YAu2Mg2 (I4/mmm)

YAu2Mg2 was built from YAu2Al2 (I4/mmm) by replacing Al by Mg.

How was it computed?
r2SCAN: meta-GGA DFT (our DFT code), gave the structure
HSE06: hybrid DFT (our DFT code), relaxed for itself

Computing times, on virtual CPUs of a shared AMD EPYC server
Method | k-points | One run
r2SCAN (our DFT code) | 10×10×10 | 48 s on 1 CPU
r2SCAN+SOC (our DFT code) | 10×10×10 | 77 s on 1 CPU
MS-B86bl (VASP) | 10×10×10 | not given
HSE06 (our DFT code) | 8×8×8 | 41 s on 6 CPUs
One run is the wall time to compute the 5-atom cell from scratch, at fixed geometry with those k-points, plus any analysis of its bands, orbitals and charges, which differs between methods.

The plasma energy is the unscreened one, from the bands' slopes on the Fermi surface, which was sampled on a fine grid of its own, and not on the k-mesh. It is not the plasmon's energy, which is shifted by transitions between bands. Among metals that have been measured, Drude fits to optical data mostly come within 10% of such values for simple and noble metals. They are up to about 40% lower for transition metals and their compounds, and lower still for strongly correlated ones. The mean over directions is a root mean square. Spin-orbit coupling can matter with Au: in tests on metals with 5d elements, it lowered the plasma energy by 5% typically and 17% at most. The resistivity is only the part that phonons cause in a perfect, ordered crystal, by the Boltzmann equation with harmonic phonons and no thermal expansion. In tests, half of 74 compounds measured 1.1 to 2 times r2SCAN's value, or 1.2 to 2.1 times PBEsol's, in part from their defects. A quarter measured more, carbides often several times as much, and a few about a third less than was computed. Spin-orbit coupling is left out, and can matter with Au: in tests with Ta, W, Re, Ir and Pt, leaving it out put the resistivity 4 to 36% low. The mean over directions is the inverse of the mean conductivity, and is near a polycrystal's value. HSE06 tends to make a metal's bands too wide and its moments too large, so a GGA is often nearer to measurement.

What does the calculation predict?
Formation energy (eV/atom): r2SCAN gives −0.672, HSE06 gives −0.644
Volume per atom (Å³): r2SCAN gives 21.32, HSE06 gives 21.49
Resistivity from phonons at 300 K (mean over directions), in μΩ cm: r2SCAN gives 13.8
Drude plasma energy (mean over directions), in eV: r2SCAN gives 6.07

It has no band gap in r2SCAN. It has none in HSE06 either.

What is known of its stability?
At 0 K, r2SCAN finds no imaginary vibration in a supercell of 135 atoms, though PBEsol in our DFT code finds almost no stiffness against one strain.

Where are the atoms?
The crystal is tetragonal (I4/mmm). Its primitive cell in fractional coordinates:
a, b, c = 4.09, 4.09, 6.999 Å; α, β, γ = 106.99°, 73.01°, 90°
Mg 0.75 0.75 0.5
Mg 0.25 0.25 0.5
Y 0 0 0
Au 0.3926 0.6074 0.2148
Au 0.6074 0.3926 0.7852